Relaxed structures from a DFT study of vanadium (V, which isn't a vacancy) on Sb's site in Sb2Te3 (R-3m)

They can include metastable forms and reference structures, such as a clean host or a free molecule. Learned potentials proposed many of the starting structures, and made any amorphous part.

A periodic cell (Sb19Te30V, charge +2), relaxed in r2SCAN+rVV10 with forces of up to 0.10 eV/Å left:
50
Lattice="10.7161 -3.7122 0 -4.2864 2.4748 -10.3073 0 14.8487 0" pbc="T T T"
Te -2.171 6.197 -10.251
Te 2.141 6.161 -10.274
Te -0.005 9.881 -10.28
Te 4.281 9.9 -10.301
Te 0.172 2.367 -10.174
Te 6.423 6.187 -10.241
Te 2.169 13.819 -10.185
Te 4.089 2.38 -10.134
V 2.124 1.235 -8.566
Sb 0.065 12.348 -8.371
Sb -2.137 16.119 -8.373
Sb 6.38 1.244 -8.3
Sb -0.048 4.949 -8.308
Sb 4.267 4.931 -8.291
Sb 2.165 8.629 -8.318
Sb 6.458 8.671 -8.302
Sb 4.276 12.348 -8.342
Sb -2.136 8.666 -8.246
Te 3.996 0.124 -6.898
Te 2.077 3.384 -6.891
Te 0.238 14.979 -6.924
Te -2.183 3.717 -6.611
Te 6.403 3.714 -6.592
Te 0.022 7.385 -6.594
Te 4.301 7.426 -6.61
Te 2.134 11.147 -6.632
Te -2.106 11.212 -6.598
Te 6.42 11.209 -6.633
Te 6.411 -1.207 -3.767
Te 4.293 2.491 -3.67
Te 8.586 2.463 -3.652
Te 6.456 6.177 -3.67
Te 0.006 9.859 -3.657
Te 4.295 9.89 -3.695
Te 8.624 9.932 -3.742
Te 2.17 13.607 -3.702
Te 0.056 2.508 -3.639
Te 2.152 6.167 -3.62
Sb 8.571 -2.471 -2.07
Sb 2.123 1.232 -1.963
Sb 6.422 1.25 -2.028
Sb 6.44 8.636 -2.046
Sb 0.024 12.369 -1.972
Sb 4.294 12.376 -2.029
Sb 4.283 4.94 -1.911
Sb 0.01 5.009 -1.912
Sb 8.572 4.969 -1.916
Sb 2.138 8.685 -1.939
Te 10.698 -3.695 -0.019
Te 2.143 11.166 -0.009

A periodic cell (Sb19Te30V, charge +2, net moment 2 μB), relaxed in r2SCAN+rVV10 with forces of up to 0.12 eV/Å left:
50
Lattice="10.7161 -3.7122 0 -4.2864 2.4748 -10.3073 0 14.8487 0" pbc="T T T"
Te -2.172 6.205 -10.271
Te 2.136 6.167 -10.276
Te 6.428 6.202 -10.272
Te 0.002 9.873 -10.293
Te 0.122 2.379 -10.204
Te 4.147 2.404 -10.182
Te 2.163 13.739 -10.239
V 2.137 1.237 -8.553
Sb -2.136 16.092 -8.355
Sb 6.371 1.236 -8.296
Sb -0.023 4.912 -8.301
Sb 4.245 4.915 -8.263
Sb 2.139 8.647 -8.289
Sb -2.142 8.673 -8.257
Sb 6.437 8.679 -8.278
Sb 0.031 12.392 -8.342
Sb 4.268 12.38 -8.347
Te 0.187 14.948 -6.864
Te 4.065 0.099 -6.845
Te 2.087 3.465 -6.821
Te -2.174 3.698 -6.612
Te 6.397 3.723 -6.583
Te -0.006 7.417 -6.579
Te 4.268 7.454 -6.574
Te -2.132 11.209 -6.573
Te 2.13 11.178 -6.62
Te 6.434 11.185 -6.608
Te 6.421 -1.219 -3.765
Te 0.041 2.517 -3.664
Te 4.289 2.492 -3.675
Te 8.575 2.46 -3.67
Te 6.439 6.154 -3.688
Te 0.019 9.863 -3.679
Te 4.313 9.868 -3.727
Te 8.637 9.886 -3.749
Te 2.18 13.611 -3.718
Te 2.143 6.183 -3.634
Sb 6.47 8.625 -2.065
Sb 8.578 -2.469 -2.042
Sb 2.135 1.254 -1.997
Sb 6.413 1.251 -2.025
Sb 8.582 4.966 -1.95
Sb 0.032 12.375 -1.985
Sb 4.316 12.362 -2.049
Sb 0.02 5.007 -1.936
Sb 4.281 4.959 -1.891
Sb 2.145 8.663 -1.933
Te -0.007 0.027 -0.02
Te 8.574 7.421 -0.003
Te 2.149 11.155 0.001

A periodic cell (Sb19Te30V, net moment 2 μB), relaxed in r2SCAN+rVV10 with forces of up to 0.12 eV/Å left:
50
Lattice="10.7161 -3.7122 0 -4.2864 2.4748 -10.3073 0 14.8487 0" pbc="T T T"
Te -2.158 6.199 -10.273
Te 2.148 6.171 -10.289
Te 6.428 6.193 -10.273
Te 0.003 9.884 -10.297
Te 0.109 2.401 -10.218
Te 4.167 2.413 -10.222
Te 2.155 13.749 -10.238
V 2.128 1.23 -8.532
Sb 4.288 12.369 -8.354
Sb 6.36 1.228 -8.308
Sb -0.037 4.92 -8.302
Sb 4.258 4.906 -8.292
Sb 2.155 8.645 -8.314
Sb -2.136 8.669 -8.276
Sb 6.445 8.68 -8.304
Sb 0.038 12.392 -8.343
Sb -2.103 16.09 -8.345
Te 4.072 0.089 -6.844
Te 2.097 3.462 -6.843
Te 0.158 14.929 -6.835
Te -2.171 3.715 -6.594
Te 6.403 3.715 -6.598
Te 0.001 7.407 -6.598
Te 4.269 7.426 -6.608
Te -2.133 11.204 -6.59
Te 2.131 11.165 -6.631
Te 6.412 11.186 -6.619
Te 6.43 -1.213 -3.748
Te 4.297 2.493 -3.671
Te 8.594 2.461 -3.66
Te 6.441 6.166 -3.667
Te 0.018 9.87 -3.675
Te 4.294 9.89 -3.697
Te 8.622 9.903 -3.736
Te 2.175 13.62 -3.71
Te 0.043 2.505 -3.648
Te 2.149 6.163 -3.633
Sb 8.592 -2.47 -2.001
Sb 2.143 1.246 -1.981
Sb 6.43 1.251 -1.993
Sb 6.447 8.659 -2.049
Sb 0.016 12.38 -1.993
Sb 4.302 12.388 -2.028
Sb 0.004 4.994 -1.923
Sb 4.272 4.953 -1.889
Sb 8.567 4.965 -1.932
Sb 2.131 8.666 -1.94
Te -0.006 0.018 -0.033
Te 8.571 7.422 -0.006
Te 2.139 11.156 -0.004

A periodic cell (Sb19Te30V, charge -2), relaxed in r2SCAN+rVV10 with forces of up to 0.13 eV/Å left:
50
Lattice="10.7161 -3.7122 0 -4.2864 2.4748 -10.3073 0 14.8487 0" pbc="T T T"
Te -2.145 6.202 -10.258
Te 2.169 6.177 -10.274
Te 6.431 6.204 -10.255
Te 0.031 9.891 -10.298
Te 4.313 9.932 -10.298
Te 0.187 2.384 -10.195
Te 4.127 2.41 -10.156
Te 2.153 13.8 -10.231
V 2.129 1.246 -8.519
Sb 6.399 1.231 -8.356
Sb -2.085 16.1 -8.381
Sb 0.017 4.938 -8.292
Sb 2.2 8.643 -8.326
Sb -2.098 8.667 -8.278
Sb 6.488 8.724 -8.347
Sb 0.041 12.372 -8.33
Sb 4.286 12.394 -8.319
Sb 4.294 4.943 -8.213
Te 4.015 0.191 -6.874
Te 2.097 3.321 -6.883
Te 0.253 15.008 -6.897
Te -2.165 3.736 -6.645
Te 6.444 3.722 -6.607
Te 0.034 7.407 -6.598
Te 4.309 7.447 -6.6
Te -2.109 11.244 -6.596
Te 2.143 11.181 -6.623
Te 6.443 11.226 -6.635
Te 6.486 -1.208 -3.72
Te 0.035 9.804 -3.682
Te 4.31 9.865 -3.679
Te 8.652 9.931 -3.715
Te 2.168 13.64 -3.708
Te 0.056 2.507 -3.594
Te 4.313 2.466 -3.649
Te 8.587 2.495 -3.611
Te 2.137 6.122 -3.585
Te 6.442 6.207 -3.639
Sb 2.152 1.228 -1.967
Sb 6.41 1.283 -1.972
Sb 6.426 8.691 -2.023
Sb 0.018 12.37 -2.026
Sb 4.322 12.354 -2.037
Sb 8.563 -2.463 -1.947
Sb -0.023 4.942 -1.874
Sb 8.552 4.978 -1.893
Sb 2.079 8.627 -1.909
Sb 4.278 4.982 -1.844
Te 2.176 11.164 -0.023
Te 0.011 14.838 -0.024

A periodic cell (Sb19Te30V, charge -2, net moment 2 μB), relaxed in r2SCAN+rVV10:
50
Lattice="10.7161 -3.7122 0 -4.2864 2.4748 -10.3073 0 14.8487 0" pbc="T T T"
Te 0.099 2.403 -10.253
Te -2.154 6.195 -10.269
Te 2.152 6.172 -10.286
Te 6.432 6.189 -10.273
Te 0.01 9.896 -10.294
Te 2.147 13.733 -10.278
Te 4.177 2.421 -10.236
V 2.121 1.229 -8.556
Sb -2.1 16.091 -8.354
Sb 6.367 1.22 -8.32
Sb 0.015 4.891 -8.308
Sb 4.273 4.91 -8.302
Sb -2.11 8.655 -8.285
Sb 2.168 8.656 -8.325
Sb 6.451 8.699 -8.331
Sb 0.028 12.404 -8.343
Sb 4.277 12.406 -8.346
Te 4.071 0.117 -6.834
Te 2.115 3.457 -6.832
Te 0.144 14.943 -6.849
Te -2.171 3.714 -6.618
Te 6.417 3.711 -6.621
Te 0.015 7.402 -6.613
Te 4.269 7.422 -6.629
Te -2.133 11.215 -6.613
Te 2.129 11.177 -6.632
Te 6.415 11.19 -6.639
Te 6.43 -1.227 -3.732
Te 6.445 6.159 -3.653
Te 0.025 9.864 -3.663
Te 4.297 9.863 -3.683
Te 8.61 9.91 -3.719
Te 2.161 13.634 -3.699
Te 0.039 2.495 -3.638
Te 4.303 2.501 -3.647
Te 8.602 2.466 -3.63
Te 2.149 6.155 -3.621
Sb 8.563 -2.48 -1.974
Sb 6.418 1.247 -1.981
Sb 2.122 1.258 -1.961
Sb 6.427 8.646 -2.03
Sb -0.002 12.388 -2.008
Sb 4.287 12.384 -2.011
Sb 4.258 4.948 -1.877
Sb -0.002 4.968 -1.908
Sb 8.568 4.962 -1.907
Sb 2.118 8.652 -1.931
Te -0.009 0.013 -0.033
Te 8.577 7.435 -0.003
Te 2.143 11.16 -0.014

A periodic cell (Sb19Te30V, charge -1, net moment 3 μB), relaxed in r2SCAN+rVV10 with forces of up to 0.12 eV/Å left:
50
Lattice="10.7161 -3.7122 0 -4.2864 2.4748 -10.3073 0 14.8487 0" pbc="T T T"
Te -2.159 6.2 -10.278
Te 2.144 6.174 -10.291
Te 6.429 6.192 -10.282
Te 0.003 9.89 -10.299
Te 2.154 13.723 -10.265
Te 0.097 2.412 -10.239
Te 4.177 2.416 -10.229
V 2.127 1.227 -8.541
Sb 6.37 1.222 -8.304
Sb 0.006 4.907 -8.304
Sb 4.259 4.909 -8.304
Sb -2.127 8.658 -8.287
Sb 2.158 8.653 -8.322
Sb 6.445 8.69 -8.312
Sb 0.031 12.402 -8.343
Sb 4.283 12.397 -8.349
Sb -2.099 16.084 -8.346
Te 4.091 0.1 -6.827
Te 2.111 3.479 -6.826
Te 0.144 14.93 -6.839
Te -2.162 3.712 -6.605
Te 6.403 3.714 -6.605
Te 0.007 7.418 -6.601
Te 4.264 7.425 -6.621
Te -2.14 11.203 -6.603
Te 2.133 11.175 -6.63
Te 6.419 11.179 -6.625
Te 6.431 -1.223 -3.741
Te 4.301 2.488 -3.656
Te 8.593 2.463 -3.655
Te 6.438 6.163 -3.667
Te 0.015 9.872 -3.673
Te 4.296 9.882 -3.687
Te 8.616 9.906 -3.721
Te 2.165 13.632 -3.704
Te 0.042 2.497 -3.647
Te 2.145 6.156 -3.635
Sb 8.586 -2.472 -1.988
Sb 2.138 1.248 -1.964
Sb 6.431 1.246 -1.982
Sb 6.439 8.658 -2.03
Sb 0.004 12.382 -1.989
Sb 4.291 12.388 -2.02
Sb 4.263 4.95 -1.888
Sb -0.001 4.978 -1.919
Sb 8.56 4.962 -1.93
Sb 2.122 8.661 -1.938
Te -0.004 0.014 -0.031
Te 8.572 7.425 -0.009
Te 2.143 11.157 -0.009

A periodic cell (Sb19Te30V, charge +1, net moment 1 μB), relaxed in r2SCAN+rVV10 with forces of up to 0.13 eV/Å left:
50
Lattice="10.7161 -3.7122 0 -4.2864 2.4748 -10.3073 0 14.8487 0" pbc="T T T"
Te -2.174 6.213 -10.263
Te 2.137 6.178 -10.272
Te 6.428 6.201 -10.269
Te -0.003 9.894 -10.292
Te 0.125 2.4 -10.199
Te 4.138 2.412 -10.182
Te 2.157 13.757 -10.235
V 2.129 1.24 -8.549
Sb 0.038 12.402 -8.35
Sb 4.273 12.379 -8.352
Sb -2.128 16.106 -8.362
Sb 6.368 1.251 -8.306
Sb -0.021 4.934 -8.289
Sb 4.251 4.926 -8.273
Sb -2.136 8.688 -8.262
Sb 2.15 8.655 -8.308
Sb 6.443 8.681 -8.292
Te 4.05 0.116 -6.85
Te 0.175 14.962 -6.858
Te 2.091 3.466 -6.821
Te -2.179 3.717 -6.614
Te 6.395 3.723 -6.595
Te 0.005 7.421 -6.583
Te 4.272 7.454 -6.591
Te -2.136 11.219 -6.581
Te 2.132 11.185 -6.626
Te 6.425 11.197 -6.622
Te 6.418 -1.201 -3.752
Te 4.291 2.499 -3.655
Te 8.58 2.468 -3.657
Te 6.436 6.172 -3.669
Te 0.009 9.87 -3.672
Te 4.302 9.891 -3.702
Te 8.627 9.913 -3.741
Te 2.163 13.625 -3.703
Te 0.051 2.515 -3.647
Te 2.15 6.167 -3.628
Sb 6.453 8.649 -2.053
Sb 8.577 -2.459 -2.032
Sb 2.129 1.25 -1.972
Sb 6.42 1.254 -2.012
Sb 0.018 12.38 -1.986
Sb 4.297 12.376 -2.026
Sb 0.019 5.007 -1.922
Sb 4.281 4.968 -1.878
Sb 8.57 4.971 -1.936
Sb 2.134 8.673 -1.94
Te 10.701 -3.688 -0.024
Te 8.565 7.429 0
Te 2.143 11.167 -0.008

A periodic cell (Sb37Te57V, net moment 2 μB), relaxed in r2SCAN+rVV10:
95
Lattice="-4.2864 9.8991 -10.3073 -15.0026 3.7122 0 -4.2864 12.3739 10.3073" pbc="T T T"
Sb -17.158 12.366 -8.337
Sb -12.865 12.37 -8.34
Sb -8.584 12.369 -8.349
Te -4.29 7.418 -6.659
Te -15 11.136 -6.661
Te -10.707 11.134 -6.66
Te -6.432 11.136 -6.665
Te -12.85 14.847 -6.665
Te -8.569 14.849 -6.656
Te -17.15 14.851 -6.658
Te -17.143 9.9 -3.651
Te -4.307 9.9 -3.654
Te -12.861 17.314 -3.687
Te -10.716 6.189 -3.647
Te -6.421 6.204 -3.637
Te -12.843 9.902 -3.64
Te -8.551 9.895 -3.64
Te -15.003 13.602 -3.635
Te -10.691 13.603 -3.631
Te -6.419 13.614 -3.64
Te -17.169 17.313 -3.631
Te -8.556 17.321 -3.648
Sb -12.854 4.961 -1.969
Sb -8.562 4.957 -1.954
Sb -4.271 4.958 -1.962
Sb -14.983 8.663 -1.965
Sb -10.694 8.663 -1.954
Sb -17.136 12.367 -1.976
Sb -8.575 12.393 -1.98
Sb -19.293 16.093 -1.96
Sb -14.997 16.088 -1.964
Sb -12.86 19.807 -1.971
Sb -8.566 19.811 -1.972
Sb -6.411 8.67 -1.948
Sb -12.847 12.367 -1.931
Sb -10.699 16.104 -1.943
Sb -6.416 16.106 -1.946
Sb -17.149 19.814 -1.946
Te -0.003 0.002 0.003
Te -10.716 3.714 0.001
Te -6.429 3.713 -0.007
Te -2.142 3.717 -0.008
Te -12.856 7.429 0
Te -8.571 7.419 0.01
Te -15.004 11.138 -0.005
Te -10.706 11.139 0.004
Te -12.854 14.843 0.005
Te -8.58 14.84 0.002
Te -19.288 18.555 0.007
Te -15.01 18.569 0
Te -10.724 18.556 0.007
Te -21.441 22.276 0.006
Te -17.154 22.273 0.002
Te -12.869 22.265 0.001
Te -4.289 7.572 0.089
Te -6.299 11.044 0.109
Te -17.263 14.781 0.077
V -4.307 9.892 1.73
Sb -15.018 6.183 1.962
Sb -10.722 6.177 1.965
Sb -6.42 6.204 1.975
Sb -17.178 9.918 1.95
Sb -12.871 9.896 1.969
Sb -8.555 9.888 1.981
Sb -15.05 13.597 1.967
Sb -10.734 13.601 1.974
Sb -6.427 13.567 1.983
Sb -17.185 17.29 1.987
Sb -12.892 17.312 1.967
Sb -8.589 17.306 1.967
Sb -19.306 21.019 1.971
Sb -15.025 21.014 1.974
Sb -10.734 21.023 1.963
Te -17.364 12.49 3.415
Te -19.297 15.842 3.435
Te -6.253 8.757 3.476
Te -15.02 8.684 3.633
Te -10.709 8.665 3.64
Te -6.427 16.065 3.649
Te -12.889 12.373 3.655
Te -8.578 12.367 3.662
Te -15.022 16.069 3.659
Te -10.728 16.088 3.651
Te -17.166 19.787 3.663
Te -12.865 19.792 3.652
Te -15.012 11.145 6.67
Te -10.722 11.139 6.657
Te -6.428 11.157 6.665
Te -17.158 14.86 6.655
Te -12.869 14.852 6.664
Te -8.582 14.893 6.689
Te -19.295 18.56 6.659
Sb -15.006 13.625 8.341
Sb -10.723 13.619 8.358
Sb -6.414 13.625 8.362

A periodic cell (Sb37Te57V, charge +1, net moment 1 μB), relaxed in r2SCAN+rVV10:
95
Lattice="-4.2864 9.8991 -10.3073 -15.0026 3.7122 0 -4.2864 12.3739 10.3073" pbc="T T T"
Te -4.289 9.899 -10.303
Sb -8.576 12.366 -8.351
Sb -17.16 12.372 -8.338
Sb -12.87 12.365 -8.345
Te -4.283 7.422 -6.658
Te -14.99 11.14 -6.665
Te -10.71 11.131 -6.662
Te -6.426 11.137 -6.665
Te -17.153 14.858 -6.66
Te -12.846 14.852 -6.67
Te -8.569 14.852 -6.661
Te -12.856 17.319 -3.686
Te -10.717 6.189 -3.647
Te -6.421 6.209 -3.639
Te -17.135 9.918 -3.649
Te -12.841 9.902 -3.638
Te -8.551 9.897 -3.638
Te -4.297 9.906 -3.637
Te -15.011 13.602 -3.636
Te -10.691 13.601 -3.62
Te -6.415 13.615 -3.636
Te -17.175 17.316 -3.635
Te -8.554 17.322 -3.645
Sb -4.276 4.943 -1.972
Sb -12.851 4.96 -1.968
Sb -8.565 4.959 -1.956
Sb -14.978 8.662 -1.962
Sb -10.697 8.662 -1.958
Sb -17.134 12.371 -1.973
Sb -8.579 12.392 -1.976
Sb -19.299 16.1 -1.953
Sb -14.989 16.099 -1.97
Sb -12.851 19.81 -1.971
Sb -8.559 19.812 -1.973
Sb -6.421 8.67 -1.944
Sb -12.845 12.362 -1.923
Sb -10.689 16.106 -1.932
Sb -6.416 16.115 -1.944
Sb -17.159 19.819 -1.941
Te -10.715 3.719 0.003
Te -6.422 3.719 -0.009
Te -2.143 3.713 -0.012
Te -12.854 7.431 -0.001
Te -8.573 7.422 0.009
Te -15.001 11.136 0.002
Te -10.707 11.143 0.001
Te -12.852 14.846 0.005
Te -8.579 14.844 0.005
Te -19.295 18.561 0.012
Te -15.007 18.568 0.005
Te -10.723 18.557 0.01
Te -21.437 22.276 0.012
Te -17.152 22.276 0.006
Te -12.869 22.267 0.008
Te -4.29 7.59 0.108
Te -6.296 11.046 0.115
Te -17.281 14.768 0.1
V -4.305 9.894 1.718
Sb -15.022 6.183 1.958
Sb -10.734 6.178 1.963
Sb -6.424 6.192 1.966
Sb -17.173 9.916 1.957
Sb -12.875 9.893 1.969
Sb -8.565 9.885 1.972
Sb -15.037 13.598 1.973
Sb -10.729 13.609 1.975
Sb -6.426 13.574 1.985
Sb -17.167 17.302 1.977
Sb -12.879 17.318 1.966
Sb -8.587 17.308 1.972
Sb -19.308 21.023 1.973
Sb -15.009 21.025 1.976
Sb -10.725 21.025 1.969
Te -17.367 12.492 3.407
Te -19.286 15.822 3.416
Te -6.236 8.762 3.453
Te -15.019 8.681 3.635
Te -10.711 8.665 3.641
Te -12.886 12.371 3.655
Te -8.574 12.364 3.659
Te -15.025 16.073 3.651
Te -10.727 16.089 3.657
Te -6.427 16.07 3.656
Te -17.161 19.767 3.656
Te -12.859 19.795 3.653
Te -10.732 11.136 6.663
Te -15.009 11.156 6.677
Te -6.424 11.152 6.66
Te -17.158 14.859 6.658
Te -12.866 14.858 6.666
Te -8.578 14.886 6.686
Te -19.297 18.562 6.661
Sb -15.003 13.634 8.346
Sb -10.726 13.615 8.363
Sb -6.408 13.627 8.362

A periodic cell (Sb37Te57V, charge -1, net moment 3 μB), relaxed in r2SCAN+rVV10:
95
Lattice="-4.2864 9.8991 -10.3073 -15.0026 3.7122 0 -4.2864 12.3739 10.3073" pbc="T T T"
Te -4.286 9.9 -10.303
Sb -17.14 12.377 -8.328
Sb -12.854 12.384 -8.332
Sb -8.576 12.384 -8.338
Te -4.285 7.423 -6.632
Te -14.998 11.146 -6.626
Te -10.711 11.139 -6.633
Te -6.436 11.148 -6.634
Te -17.149 14.857 -6.63
Te -12.849 14.864 -6.634
Te -8.57 14.873 -6.626
Te -10.713 6.185 -3.672
Te -6.421 6.196 -3.661
Te -17.146 9.906 -3.667
Te -12.854 9.899 -3.672
Te -8.563 9.9 -3.664
Te -4.284 9.901 -3.664
Te -15.002 13.608 -3.661
Te -10.696 13.603 -3.657
Te -6.424 13.608 -3.663
Te -17.153 17.317 -3.66
Te -12.872 17.308 -3.658
Te -8.581 17.322 -3.675
Sb -12.863 4.949 -1.982
Sb -8.565 4.954 -1.963
Sb -4.28 4.954 -1.975
Sb -15.001 8.653 -1.975
Sb -10.711 8.666 -1.966
Sb -17.138 12.382 -1.953
Sb -8.574 12.377 -1.977
Sb -14.992 16.084 -1.984
Sb -6.442 16.093 -1.97
Sb -17.152 19.804 -1.973
Sb -12.875 19.795 -1.969
Sb -8.587 19.794 -1.985
Sb -6.416 8.671 -1.946
Sb -12.85 12.359 -1.941
Sb -19.286 16.079 -1.948
Sb -10.709 16.074 -1.929
Te -10.714 3.714 0.003
Te -6.429 3.711 -0.013
Te -2.144 3.708 -0.013
Te -12.857 7.426 -0.002
Te -8.571 7.425 0
Te -14.999 11.134 -0.004
Te -10.715 11.139 -0.01
Te -12.85 14.842 0.001
Te -8.573 14.844 -0.002
Te -19.289 18.565 0.002
Te -15.002 18.564 -0.007
Te -10.72 18.559 0.011
Te -21.432 22.274 0.007
Te -17.15 22.276 0.002
Te -12.863 22.276 0.01
Te -4.286 7.548 0.075
Te -6.327 11.076 0.078
Te -17.254 14.783 0.082
V -4.292 9.9 1.808
Sb -15.006 6.2 1.971
Sb -10.707 6.197 1.983
Sb -6.411 6.237 1.986
Sb -17.159 9.945 1.989
Sb -12.85 9.902 1.982
Sb -8.523 9.887 1.996
Sb -15.052 13.593 1.992
Sb -10.714 13.599 1.979
Sb -6.393 13.571 1.992
Sb -17.184 17.287 1.984
Sb -12.88 17.312 1.968
Sb -8.573 17.309 1.972
Sb -19.297 21.027 1.986
Sb -15.019 21.022 1.972
Sb -10.717 21.037 1.977
Te -6.274 8.75 3.504
Te -17.305 12.462 3.497
Te -19.289 15.906 3.5
Te -15.002 8.681 3.674
Te -10.703 8.663 3.679
Te -12.866 12.369 3.681
Te -8.553 12.36 3.69
Te -15.022 16.072 3.682
Te -10.723 16.081 3.672
Te -6.423 16.073 3.68
Te -17.158 19.785 3.68
Te -12.865 19.795 3.671
Te -15.013 11.14 6.634
Te -10.715 11.138 6.634
Te -6.43 11.13 6.633
Te -17.158 14.846 6.622
Te -12.86 14.851 6.635
Te -19.291 18.552 6.631
Te -8.569 14.871 6.65
Sb -15.013 13.614 8.326
Sb -10.725 13.624 8.358
Sb -6.425 13.614 8.354

A periodic cell (Sb19Te30V, charge +1, net moment 1 μB), relaxed in HSE06:
50
Lattice="10.7161 -3.7122 0 -4.2864 2.4748 -10.3073 0 14.8487 0" pbc="T T T"
Te -2.164 6.213 -10.284
Te 2.137 6.183 -10.285
Te 6.429 6.21 -10.29
Te -0.006 9.89 -10.296
Te 0.118 2.398 -10.198
Te 4.137 2.412 -10.172
Te 2.158 13.741 -10.235
V 2.133 1.243 -8.596
Sb -2.12 16.101 -8.36
Sb 6.362 1.236 -8.309
Sb -0.002 4.916 -8.295
Sb 4.25 4.918 -8.279
Sb -2.134 8.672 -8.295
Sb 2.145 8.654 -8.315
Sb 6.436 8.691 -8.297
Sb 0.035 12.41 -8.348
Sb 4.264 12.398 -8.349
Te 4.062 0.113 -6.87
Te 2.105 3.498 -6.854
Te 0.189 14.958 -6.896
Te 2.124 11.194 -6.657
Te 6.419 11.178 -6.655
Te -2.171 3.704 -6.639
Te 6.405 3.723 -6.628
Te -0.013 7.441 -6.621
Te 4.268 7.461 -6.628
Te -2.141 11.203 -6.628
Te 6.436 -1.228 -3.713
Te 4.291 9.895 -3.677
Te 8.609 9.899 -3.686
Te 2.176 13.607 -3.663
Te 0.036 2.5 -3.607
Te 4.305 2.502 -3.623
Te 8.575 2.472 -3.63
Te 2.129 6.196 -3.58
Te 6.435 6.181 -3.639
Te 0.011 9.877 -3.637
Sb 8.575 -2.473 -2.002
Sb 2.129 1.26 -1.983
Sb 6.42 1.259 -2.018
Sb 6.446 8.637 -2.045
Sb 0.016 12.38 -1.968
Sb 4.306 12.374 -2.011
Sb 0.025 5.025 -1.918
Sb 4.275 4.973 -1.86
Sb 8.577 4.978 -1.924
Sb 2.131 8.688 -1.916
Te 10.708 -3.687 -0.015
Te 8.565 7.432 -0.006
Te 2.137 11.166 -0.005

A periodic cell (Sb19Te30V, net moment 2 μB), relaxed in HSE06:
50
Lattice="10.7161 -3.7122 0 -4.2864 2.4748 -10.3073 0 14.8487 0" pbc="T T T"
Te -2.151 6.207 -10.306
Te 2.145 6.175 -10.305
Te -4.282 9.914 -10.305
Te -0.002 9.878 -10.306
Te 0.086 2.417 -10.228
Te 4.191 2.429 -10.233
Te 2.156 13.717 -10.246
V 2.13 1.227 -8.547
Sb 6.351 1.212 -8.31
Sb -0.01 4.901 -8.302
Sb 4.238 4.899 -8.298
Sb 2.147 8.647 -8.328
Sb -2.143 8.656 -8.311
Sb 6.441 8.681 -8.311
Sb 0.032 12.408 -8.342
Sb 4.287 12.394 -8.347
Sb -2.085 16.081 -8.341
Te 4.13 0.067 -6.836
Te 2.105 3.534 -6.84
Te 0.117 14.906 -6.833
Te 2.13 11.181 -6.661
Te 6.416 11.16 -6.651
Te -2.153 3.698 -6.621
Te 6.396 3.709 -6.631
Te -0.013 7.431 -6.635
Te 4.261 7.438 -6.645
Te -2.15 11.175 -6.635
Te 6.442 -1.24 -3.706
Te 4.296 9.901 -3.669
Te 8.604 9.891 -3.688
Te 2.179 13.609 -3.669
Te 0.035 2.491 -3.619
Te 4.307 2.485 -3.639
Te 8.589 2.456 -3.641
Te 2.136 6.191 -3.599
Te 6.438 6.176 -3.644
Te 0.019 9.879 -3.646
Sb 8.594 -2.474 -1.973
Sb 6.435 1.245 -1.998
Sb 2.148 1.26 -1.981
Sb 6.446 8.647 -2.043
Sb 0.011 12.381 -1.981
Sb 4.317 12.391 -2.001
Sb 0.01 5.001 -1.922
Sb 4.26 4.962 -1.88
Sb 8.57 4.969 -1.931
Sb 2.132 8.676 -1.926
Te -0.007 0.02 -0.033
Te 8.57 7.415 -0.016
Te 2.135 11.158 -0.003

A periodic cell (Sb19Te30V, charge -1, net moment 3 μB), relaxed in HSE06:
50
Lattice="10.7161 -3.7122 0 -4.2864 2.4748 -10.3073 0 14.8487 0" pbc="T T T"
Te -2.151 6.206 -10.304
Te 2.147 6.182 -10.301
Te 0 9.889 -10.306
Te 2.153 13.703 -10.272
Te 0.079 2.425 -10.246
Te 4.196 2.427 -10.233
V 2.128 1.223 -8.557
Sb 4.285 12.412 -8.354
Sb 6.365 1.21 -8.314
Sb 0.018 4.896 -8.314
Sb 4.25 4.901 -8.318
Sb -2.13 8.654 -8.324
Sb 2.151 8.656 -8.338
Sb 6.442 8.684 -8.325
Sb 0.026 12.418 -8.344
Sb -2.083 16.07 -8.346
Te 4.137 0.076 -6.829
Te 2.118 3.536 -6.841
Te 0.108 14.911 -6.837
Te 4.26 7.431 -6.667
Te -2.148 11.178 -6.653
Te 2.132 11.182 -6.671
Te 6.415 11.156 -6.671
Te -2.148 3.699 -6.637
Te 6.404 3.709 -6.649
Te -0.008 7.433 -6.647
Te 6.441 -1.236 -3.689
Te 4.297 9.892 -3.656
Te 8.597 9.904 -3.665
Te 2.162 13.618 -3.654
Te 0.036 2.486 -3.611
Te 4.311 2.482 -3.614
Te 8.589 2.463 -3.63
Te 2.137 6.175 -3.595
Te 6.445 6.177 -3.632
Te 0.018 9.881 -3.636
Sb 8.584 -2.473 -1.957
Sb 6.435 1.241 -1.971
Sb 2.137 1.255 -1.961
Sb 6.435 8.654 -2.014
Sb -0.005 12.384 -1.97
Sb 4.299 12.387 -1.998
Sb 0.002 4.987 -1.921
Sb 4.258 4.959 -1.88
Sb 8.566 4.966 -1.925
Sb 2.124 8.669 -1.925
Te -0.005 0.014 -0.03
Te 0.004 7.431 0
Te 8.569 7.42 -0.013
Te 2.139 11.153 -0.009
